Relaxed structures: GaAl2As3

A uniaxial stress strained GaAl2As3 along [001]. Positive strain is tensile. The atoms and the rest of the lattice relaxed, so that the only stress is the imposed one.

GaAl2As3 (I-4m2), -1% uniaxial strain along [001], relaxed in PBEsol (VASP):
{"group": "I-4m2", "cell": {"a": 4.029, "c": 16.835}, "sites": [["Al", "4e", 0, 0, 0.1665], ["As", "2c", 0, 0.5, 0.25], ["As", "4f", 0, 0.5, 0.5833], ["Ga", "2b", 0, 0, 0.5]]}

GaAl2As3 (I-4m2), +1% uniaxial strain along [001], relaxed in PBEsol (VASP):
{"group": "I-4m2", "cell": {"a": 4.003, "c": 17.175}, "sites": [["Al", "4e", 0, 0, 0.1665], ["As", "2c", 0, 0.5, 0.25], ["As", "4f", 0, 0.5, 0.5832], ["Ga", "2b", 0, 0, 0.5]]}

GaAl2As3 (I-4m2), +2% uniaxial strain along [001], relaxed in PBEsol (VASP):
{"group": "I-4m2", "cell": {"a": 3.99, "c": 17.346}, "sites": [["Al", "4e", 0, 0, 0.1664], ["As", "2c", 0, 0.5, 0.25], ["As", "4f", 0, 0.5, 0.5831], ["Ga", "2b", 0, 0, 0.5]]}

GaAl2As3 (I-4m2), +2% uniaxial strain along [001], other dimensions held, relaxed in PBEsol (VASP):
{"group": "I-4m2", "cell": {"a": 4.016, "c": 17.346}, "sites": [["Al", "4e", 0, 0, 0.1665], ["As", "2c", 0, 0.5, 0.25], ["As", "4f", 0, 0.5, 0.5832], ["Ga", "2b", 0, 0, 0.5]]}
